Relaxed structures: Zr3Au3Cu2

Films of Zr3Au3Cu2 with (10-10) faces were cut to different thicknesses. Each has the bulk's composition, and bare surfaces. Indices refer to the conventional cell of the ordered crystal (P-62m). The in-plane lattice was held at the bulk's, and all atoms relaxed.

Zr3Au3Cu2 (P-62m), relaxed in r2SCAN+D3(BJ)-ATM:
{"group": "P-62m", "cell": {"a": 6.889, "c": 3.47}, "sites": [["Au", "3g", 0, 0.752, 0.5], ["Cu", "2d", "1/3", "2/3", 0.5], ["Zr", "3f", 0, 0.4009, 0]]}

The (10-10) surface of Zr3Au3Cu2 (P-62m), 5.9 Å film, relaxed in r2SCAN:
8
Lattice="3.4844 0 0 0 6.9058 0 0 0 17.7611" pbc="T T F"
Cu 1.742 6.877 6.729
Zr 0 2.183 6.774
Au 1.742 4.355 7.284
Au 1.742 1.578 8.881
Zr 0 6.12 8.881
Au 1.742 4.355 10.478
Zr 0 2.183 10.987
Cu 1.742 6.877 11.032

The (10-10) surface of Zr3Au3Cu2 (P-62m), 5.9 Å film, relaxed in PBEsol:
8
Lattice="3.4514 0 0 0 6.8533 0 0 0 17.7611" pbc="T T F"
Zr 0 2.16 6.764
Cu 1.726 6.813 6.754
Au 1.726 4.301 7.356
Au 1.726 1.61 8.881
Zr 0 6.109 8.881
Au 1.726 4.301 10.405
Zr 0 2.16 10.997
Cu 1.726 6.813 11.007

The (10-10) surface of Zr3Au3Cu2 (P-62m), 5.9 Å film, relaxed in r2SCAN+D3(BJ)-ATM:
8
Lattice="3.4711 0 0 0 6.8881 0 0 0 17.7611" pbc="T T F"
Cu 1.736 6.855 6.732
Zr 0 2.172 6.759
Au 1.736 4.339 7.299
Au 1.736 1.592 8.881
Zr 0 6.117 8.881
Au 1.736 4.339 10.462
Zr 0 2.172 11.002
Cu 1.736 6.855 11.029

The (10-10) surface of Zr3Au3Cu2 (P-62m), 11.9 Å film, relaxed in r2SCAN:
16
Lattice="3.4844 0 0 0 6.9058 0 0 0 23.6952" pbc="T T F"
Cu 1.742 0.646 6.659
Au 1.742 4.953 6.699
Zr 0 2.855 7.534
Zr 0 5.933 8.736
Au 1.742 1.33 9.092
Au 1.742 3.9 10.224
Cu 1.742 6.414 10.872
Zr 0 1.593 11.341
Zr 0 5.046 12.354
Cu 1.742 2.961 12.823
Au 1.742 0.447 13.471
Au 1.742 4.783 14.603
Zr 0 2.48 14.96
Zr 0 6.308 16.161
Au 1.742 1.5 16.996
Cu 1.742 4.099 17.036

The (10-10) surface of Zr3Au3Cu2 (P-62m), 11.9 Å film, relaxed in PBEsol:
16
Lattice="3.4514 0 0 0 6.8533 0 0 0 23.6952" pbc="T T F"
Cu 1.726 0.638 6.699
Au 1.726 4.905 6.727
Zr 0 2.836 7.566
Zr 0 5.893 8.733
Au 1.726 1.324 9.118
Au 1.726 3.867 10.228
Cu 1.726 6.366 10.879
Zr 0 1.584 11.349
Zr 0 5.01 12.346
Cu 1.726 2.94 12.816
Au 1.726 0.441 13.467
Au 1.726 4.75 14.577
Zr 0 2.466 14.962
Zr 0 6.262 16.129
Au 1.726 1.479 16.968
Cu 1.726 4.065 16.996

The (10-10) surface of Zr3Au3Cu2 (P-62m), 11.9 Å film, relaxed in r2SCAN+D3(BJ)-ATM:
16
Lattice="3.4711 0 0 0 6.8881 0 0 0 23.6952" pbc="T T F"
Cu 1.736 0.657 6.662
Au 1.736 4.95 6.704
Zr 0 2.852 7.541
Zr 0 5.912 8.747
Au 1.736 1.322 9.097
Au 1.736 3.884 10.224
Cu 1.736 6.393 10.878
Zr 0 1.583 11.343
Zr 0 5.027 12.353
Cu 1.736 2.948 12.817
Au 1.736 0.44 13.471
Au 1.736 4.766 14.598
Zr 0 2.468 14.948
Zr 0 6.296 16.155
Au 1.736 1.506 16.991
Cu 1.736 4.101 17.034

The (10-10) surface of Zr3Au3Cu2 (P-62m), 17.8 Å film, relaxed in r2SCAN:
24
Lattice="3.4844 0 0 0 6.9058 0 0 0 29.6292" pbc="T T F"
Cu 1.742 0.801 6.63
Au 1.742 5.103 6.679
Zr 3.484 3.002 7.501
Zr 0 6.083 8.706
Au 1.743 1.48 9.068
Au 1.743 4.048 10.199
Cu 1.742 6.546 10.835
Zr 0 1.775 11.293
Zr 0 5.199 12.387
Cu 1.742 3.17 12.811
Au 1.742 0.546 13.329
Zr 0.001 2.467 14.815
Au 1.744 4.894 14.815
Au 1.742 0.546 16.301
Cu 1.742 3.17 16.818
Zr 0 5.199 17.242
Zr 0 1.775 18.336
Cu 1.742 6.546 18.794
Au 1.743 4.048 19.431
Au 1.743 1.48 20.562
Zr 0 6.083 20.923
Zr 3.484 3.002 22.128
Cu 1.742 0.801 22.999
Au 1.742 5.103 22.95

The (10-10) surface of Zr3Au3Cu2 (P-62m), 17.8 Å film, relaxed in PBEsol:
24
Lattice="3.4514 0 0 0 6.8533 0 0 0 29.6292" pbc="T T F"
Cu 1.726 0.778 6.698
Au 1.726 5.043 6.728
Zr 0 2.978 7.558
Zr 0 6.044 8.725
Au 1.724 1.471 9.117
Au 1.726 4.019 10.231
Cu 1.726 6.501 10.868
Zr 0 1.767 11.321
Zr 0 5.164 12.402
Cu 1.726 3.149 12.828
Au 1.726 0.541 13.352
Zr 0 2.461 14.815
Au 1.726 4.868 14.815
Au 1.726 0.541 16.278
Cu 1.726 3.149 16.802
Zr 0 5.164 17.227
Zr 0 1.767 18.308
Cu 1.726 6.501 18.761
Au 1.726 4.019 19.398
Au 1.724 1.471 20.512
Zr 0 6.044 20.904
Zr 0 2.978 22.071
Cu 1.726 0.778 22.931
Au 1.726 5.043 22.901

The (10-10) surface of Zr3Au3Cu2 (P-62m), 17.8 Å film, relaxed in r2SCAN+D3(BJ)-ATM:
24
Lattice="3.4711 0 0 0 6.8881 0 0 0 29.6292" pbc="T T F"
Cu 1.735 0.808 6.642
Au 1.736 5.097 6.692
Zr 0 2.997 7.517
Zr 0 6.062 8.726
Au 1.736 1.472 9.081
Au 1.736 4.036 10.21
Cu 1.735 6.529 10.849
Zr 0 1.769 11.303
Zr 0 5.184 12.395
Cu 1.735 3.159 12.817
Au 1.735 0.542 13.338
Zr 0 2.461 14.815
Au 1.736 4.881 14.815
Au 1.735 0.542 16.292
Cu 1.735 3.159 16.813
Zr 0 5.184 17.234
Zr 0 1.769 18.326
Cu 1.735 6.529 18.78
Au 1.736 4.036 19.419
Au 1.736 1.472 20.548
Zr 0 6.062 20.903
Zr 0 2.997 22.112
Au 1.736 5.097 22.937
Cu 1.735 0.808 22.987
